Relaxed structures: WMoO6

In WMoO6, every W atom was replaced by Cr or Te. Each began in the structure of WMoO6, and the atoms and the lattice relaxed within its symmetry.

TeMoO6 (P4mm), held on the lattice of WMoO6, relaxed in PBEsol (VASP):
{"group": "P4mm", "cell": {"a": 5.304, "c": 3.964}, "sites": [["Mo", "1b", 0.5, 0.5, 0.9382], ["O", "1a", 0, 0, 0.5072], ["O", "1b", 0.5, 0.5, 0.5065], ["O", "4d", 0.2524, 0.2524, 0.0097], ["Te", "1a", 0, 0, 0.0091]]}
